Relaxed structures: Ga5AlSb6

In Ga5AlSb6, one Al atom in 4 was replaced by Si, In or Pb. All runs used one cell of 48 atoms, in which the atoms and the lattice relaxed.

Ga5AlSb6 (Pmm2), relaxed in PBEsol:
{"group": "Pmm2", "cell": {"a": 4.324, "b": 13.008, "c": 6.104}, "sites": [["Al", "1d", 0.5, 0.5, 0.4996], ["Ga", "1a", 0, 0, 0.0004], ["Ga", "2g", 0, 0.3324, 0], ["Ga", "2h", 0.5, 0.1661, 0.5004], ["Sb", "1b", 0, 0.5, 0.2469], ["Sb", "1c", 0.5, 0, 0.7505], ["Sb", "2g", 0, 0.1664, 0.2506], ["Sb", "2h", 0.5, 0.3322, 0.7502]]}

Ga5AlSb6 (Pmm2), relaxed in HSE06:
{"group": "Pmm2", "cell": {"a": 4.345, "b": 13.034, "c": 6.146}, "sites": [["Al", "1d", 0.5, 0.5, 0.4993], ["Ga", "1a", 0, 0, 0.0002], ["Ga", "2g", 0, 0.3327, 0.9999], ["Ga", "2h", 0.5, 0.1663, 0.5003], ["Sb", "1b", 0, 0.5, 0.2482], ["Sb", "1c", 0.5, 0, 0.7504], ["Sb", "2g", 0, 0.1665, 0.2506], ["Sb", "2h", 0.5, 0.3327, 0.7502]]}

Si substituting for Al in Ga5AlSb6 (Pmm2), 1 in 4, relaxed in r2SCAN:
{"group": "Amm2", "cell": {"a": 13.092, "b": 17.366, "c": 12.281}, "sites": [["Al", "2b", 0.5, 0, 0.3751], ["Al", "4e", 0.5, 0.2494, 0.8721], ["Ga", "4c", 0.1654, 0, 0.8765], ["Ga", "4c", 0.1654, 0, 0.3755], ["Ga", "4d", 0, 0.1251, 0.1252], ["Ga", "4d", 0, 0.1255, 0.6258], ["Ga", "8f", 0.1667, 0.2487, 0.375], ["Ga", "8f", 0.331, 0.1231, 0.1237], ["Ga", "8f", 0.3339, 0.1259, 0.6252], ["Sb", "2a", 0, 0, 0.2501], ["Sb", "2a", 0, 0, 0.7495], ["Sb", "4c", 0.332, 0, 0.2512], ["Sb", "4c", 0.3343, 0, 0.7521], ["Sb", "4d", 0, 0.2494, 0.2511], ["Sb", "4e", 0.5, 0.1225, 0.9989], ["Sb", "4e", 0.5, 0.1261, 0.5005], ["Sb", "8f", 0.1657, 0.1256, 0.9991], ["Sb", "8f", 0.1666, 0.1243, 0.5015], ["Sb", "8f", 0.3326, 0.2488, 0.2487], ["Si", "2b", 0.5, 0, 0.8741]]}

Si substituting for Al in Ga5AlSb6 (Pmm2), 1 in 4, relaxed in PBEsol:
{"group": "Amm2", "cell": {"a": 13.052, "b": 17.302, "c": 12.227}, "sites": [["Al", "2b", 0.5, 0, 0.3751], ["Al", "4e", 0.5, 0.2493, 0.8719], ["Ga", "4c", 0.1651, 0, 0.3755], ["Ga", "4c", 0.1653, 0, 0.8765], ["Ga", "4d", 0, 0.1252, 0.125], ["Ga", "4d", 0, 0.1257, 0.626], ["Ga", "8f", 0.1669, 0.2485, 0.375], ["Ga", "8f", 0.331, 0.123, 0.1235], ["Ga", "8f", 0.334, 0.1258, 0.6253], ["Sb", "2a", 0, 0, 0.2498], ["Sb", "2a", 0, 0, 0.7494], ["Sb", "4c", 0.3317, 0, 0.2514], ["Sb", "4c", 0.3342, 0, 0.7522], ["Sb", "4d", 0, 0.2493, 0.2515], ["Sb", "4e", 0.5, 0.1225, 0.999], ["Sb", "4e", 0.5, 0.1262, 0.5007], ["Sb", "8f", 0.1657, 0.1257, 0.999], ["Sb", "8f", 0.1666, 0.1242, 0.5018], ["Sb", "8f", 0.3324, 0.2486, 0.2485], ["Si", "2b", 0.5, 0, 0.8741]]}

Si substituting for Al in Ga5AlSb6 (Pmm2), 1 in 4, relaxed in HSE06:
{"group": "Amm2", "cell": {"a": 13.065, "b": 17.388, "c": 12.299}, "sites": [["Al", "2b", 0.5, 0, 0.3753], ["Al", "4e", 0.5, 0.2494, 0.8729], ["Ga", "4c", 0.1656, 0, 0.8764], ["Ga", "4c", 0.1658, 0, 0.3756], ["Ga", "4d", 0, 0.125, 0.1254], ["Ga", "4d", 0, 0.1253, 0.6256], ["Ga", "8f", 0.1667, 0.249, 0.3749], ["Ga", "8f", 0.3314, 0.1235, 0.1239], ["Ga", "8f", 0.334, 0.1258, 0.6254], ["Sb", "2a", 0, 0, 0.2503], ["Sb", "2a", 0, 0, 0.7496], ["Sb", "4c", 0.3325, 0, 0.2509], ["Sb", "4c", 0.3342, 0, 0.7518], ["Sb", "4d", 0, 0.2497, 0.2506], ["Sb", "4e", 0.5, 0.1228, 0.9987], ["Sb", "4e", 0.5, 0.1259, 0.5003], ["Sb", "8f", 0.1658, 0.1255, 0.9993], ["Sb", "8f", 0.1667, 0.1245, 0.5012], ["Sb", "8f", 0.333, 0.249, 0.249], ["Si", "2b", 0.5, 0, 0.8739]]}

In substituting for Al in Ga5AlSb6 (Pmm2), 1 in 4, relaxed in r2SCAN:
{"group": "Amm2", "cell": {"a": 13.081, "b": 17.399, "c": 12.292}, "sites": [["Al", "2b", 0.5, 0, 0.3752], ["Al", "4e", 0.5, 0.2488, 0.3757], ["Ga", "4c", 0.1647, 0, 0.8749], ["Ga", "4c", 0.1663, 0, 0.3745], ["Ga", "4d", 0, 0.1247, 0.624], ["Ga", "4d", 0, 0.1247, 0.1252], ["Ga", "8f", 0.1649, 0.249, 0.8746], ["Ga", "8f", 0.3311, 0.1259, 0.623], ["Ga", "8f", 0.3312, 0.126, 0.1272], ["In", "2b", 0.5, 0, 0.8752], ["Sb", "2a", 0, 0, 0.2501], ["Sb", "2a", 0, 0, 0.7495], ["Sb", "4c", 0.3253, 0, 0.7441], ["Sb", "4c", 0.3325, 0, 0.2499], ["Sb", "4d", 0, 0.2495, 0.7486], ["Sb", "4e", 0.5, 0.1242, 0.5015], ["Sb", "4e", 0.5, 0.1304, 0.0077], ["Sb", "8f", 0.1656, 0.1256, 0.498], ["Sb", "8f", 0.1662, 0.1247, 0.0002], ["Sb", "8f", 0.3316, 0.2491, 0.7514]]}

In substituting for Al in Ga5AlSb6 (Pmm2), 1 in 4, relaxed in PBEsol:
{"group": "Amm2", "cell": {"a": 13.04, "b": 17.329, "c": 12.236}, "sites": [["Al", "2b", 0.5, 0, 0.375], ["Al", "4e", 0.5, 0.2488, 0.3755], ["Ga", "4c", 0.1648, 0, 0.875], ["Ga", "4c", 0.1663, 0, 0.3745], ["Ga", "4d", 0, 0.1246, 0.6239], ["Ga", "4d", 0, 0.1247, 0.1252], ["Ga", "8f", 0.1648, 0.249, 0.8746], ["Ga", "8f", 0.3311, 0.1259, 0.623], ["Ga", "8f", 0.3312, 0.126, 0.1272], ["In", "2b", 0.5, 0, 0.8751], ["Sb", "2a", 0, 0, 0.2503], ["Sb", "2a", 0, 0, 0.7496], ["Sb", "4c", 0.3254, 0, 0.7441], ["Sb", "4c", 0.3323, 0, 0.2499], ["Sb", "4d", 0, 0.2495, 0.7485], ["Sb", "4e", 0.5, 0.1242, 0.5017], ["Sb", "4e", 0.5, 0.1303, 0.0077], ["Sb", "8f", 0.1655, 0.1256, 0.498], ["Sb", "8f", 0.1662, 0.1247, 0.0003], ["Sb", "8f", 0.3314, 0.2491, 0.7514]]}

In substituting for Al in Ga5AlSb6 (Pmm2), 1 in 4, relaxed in HSE06:
{"group": "Amm2", "cell": {"a": 13.068, "b": 17.422, "c": 12.323}, "sites": [["Al", "2b", 0.5, 0, 0.3752], ["Al", "4e", 0.5, 0.2487, 0.3757], ["Ga", "4c", 0.1649, 0, 0.875], ["Ga", "4c", 0.1664, 0, 0.3746], ["Ga", "4d", 0, 0.1247, 0.6241], ["Ga", "4d", 0, 0.1248, 0.1253], ["Ga", "8f", 0.1651, 0.2491, 0.8747], ["Ga", "8f", 0.3313, 0.1259, 0.6231], ["Ga", "8f", 0.3314, 0.126, 0.1272], ["In", "2b", 0.5, 0, 0.8753], ["Sb", "2a", 0, 0, 0.2501], ["Sb", "2a", 0, 0, 0.7495], ["Sb", "4c", 0.3257, 0, 0.7442], ["Sb", "4c", 0.3328, 0, 0.2499], ["Sb", "4d", 0, 0.2495, 0.7488], ["Sb", "4e", 0.5, 0.1242, 0.501], ["Sb", "4e", 0.5, 0.1304, 0.007], ["Sb", "8f", 0.1656, 0.1256, 0.4981], ["Sb", "8f", 0.1663, 0.1247, 0.0002], ["Sb", "8f", 0.3319, 0.2491, 0.7513]]}

Pb substituting for Al in Ga5AlSb6 (Pmm2), 1 in 4, relaxed in r2SCAN (doubtful: the k-mesh, or the interpolation on it, may be too coarse):
{"group": "Amm2", "cell": {"a": 13.152, "b": 17.443, "c": 12.342}, "sites": [["Al", "2b", 0.5, 0, 0.3748], ["Al", "4e", 0.5, 0.2478, 0.3744], ["Ga", "4c", 0.163, 0, 0.8764], ["Ga", "4c", 0.1659, 0, 0.3746], ["Ga", "4d", 0, 0.1246, 0.1257], ["Ga", "4d", 0, 0.1246, 0.6238], ["Ga", "8f", 0.1641, 0.249, 0.8744], ["Ga", "8f", 0.3291, 0.1259, 0.1283], ["Ga", "8f", 0.3307, 0.1274, 0.6213], ["Pb", "2b", 0.5, 0, 0.8739], ["Sb", "2a", 0, 0, 0.2505], ["Sb", "2a", 0, 0, 0.7495], ["Sb", "4c", 0.3186, 0, 0.7391], ["Sb", "4c", 0.3323, 0, 0.2508], ["Sb", "4d", 0, 0.2493, 0.7483], ["Sb", "4e", 0.5, 0.124, 0.5014], ["Sb", "4e", 0.5, 0.1346, 0.0126], ["Sb", "8f", 0.165, 0.1257, 0.4977], ["Sb", "8f", 0.1656, 0.125, 0.0004], ["Sb", "8f", 0.3311, 0.249, 0.7522]]}

Pb substituting for Al in Ga5AlSb6 (Pmm2), 1 in 4, relaxed in PBEsol (doubtful: the k-mesh, or the interpolation on it, may be too coarse):
{"group": "Amm2", "cell": {"a": 13.106, "b": 17.39, "c": 12.287}, "sites": [["Al", "2b", 0.5, 0, 0.3748], ["Al", "4e", 0.5, 0.2478, 0.3739], ["Ga", "4c", 0.163, 0, 0.8767], ["Ga", "4c", 0.1659, 0, 0.3747], ["Ga", "4d", 0, 0.1246, 0.1258], ["Ga", "4d", 0, 0.1246, 0.624], ["Ga", "8f", 0.164, 0.2492, 0.8746], ["Ga", "8f", 0.3289, 0.1257, 0.1282], ["Ga", "8f", 0.3308, 0.1276, 0.6214], ["Pb", "2b", 0.5, 0, 0.8739], ["Sb", "2a", 0, 0, 0.2506], ["Sb", "2a", 0, 0, 0.7494], ["Sb", "4c", 0.3187, 0, 0.7391], ["Sb", "4c", 0.3321, 0, 0.2507], ["Sb", "4d", 0, 0.2494, 0.7482], ["Sb", "4e", 0.5, 0.1241, 0.5015], ["Sb", "4e", 0.5, 0.1346, 0.0126], ["Sb", "8f", 0.1649, 0.1256, 0.4979], ["Sb", "8f", 0.1655, 0.1251, 0.0003], ["Sb", "8f", 0.3308, 0.2492, 0.752]]}

Pb substituting for Al in Ga5AlSb6 (Pmm2), 1 in 4, relaxed in HSE06:
{"group": "Amm2", "cell": {"a": 13.104, "b": 17.46, "c": 12.359}, "sites": [["Al", "2b", 0.5, 0, 0.3751], ["Al", "4e", 0.5, 0.2477, 0.3753], ["Ga", "4c", 0.1635, 0, 0.8755], ["Ga", "4c", 0.1666, 0, 0.3747], ["Ga", "4d", 0, 0.1244, 0.126], ["Ga", "4d", 0, 0.1245, 0.6234], ["Ga", "8f", 0.1639, 0.2483, 0.8746], ["Ga", "8f", 0.3298, 0.1267, 0.129], ["Ga", "8f", 0.3304, 0.127, 0.6212], ["Pb", "2b", 0.5, 0, 0.8752], ["Sb", "2a", 0, 0, 0.2509], ["Sb", "2a", 0, 0, 0.7493], ["Sb", "4c", 0.3178, 0, 0.7379], ["Sb", "4c", 0.3327, 0, 0.25], ["Sb", "4d", 0, 0.249, 0.7476], ["Sb", "4e", 0.5, 0.1238, 0.5009], ["Sb", "4e", 0.5, 0.1364, 0.0138], ["Sb", "8f", 0.165, 0.1261, 0.497], ["Sb", "8f", 0.1659, 0.1246, 0.0008], ["Sb", "8f", 0.3312, 0.2485, 0.7524]]}
